Relaxed structures: Mo2S3Se

In Mo2S3Se, every Mo atom was replaced by Hf, W or Re. Each began in the structure of Mo2S3Se, and the atoms and the lattice relaxed within its symmetry.

Hf2S3Se (P3m1), held on the lattice of Mo2S3Se, relaxed in PBE+D3(BJ) (VASP):
{"group": "P3m1", "cell": {"a": 3.179, "c": 12.235}, "sites": [["Hf", "1a", 0, 0, 0.7548], ["Hf", "1c", "2/3", "1/3", 0.2364], ["S", "1a", 0, 0, 0.1048], ["S", "1c", "2/3", "1/3", 0.6198], ["S", "1c", "2/3", "1/3", 0.8896], ["Se", "1a", 0, 0, 0.3947]]}
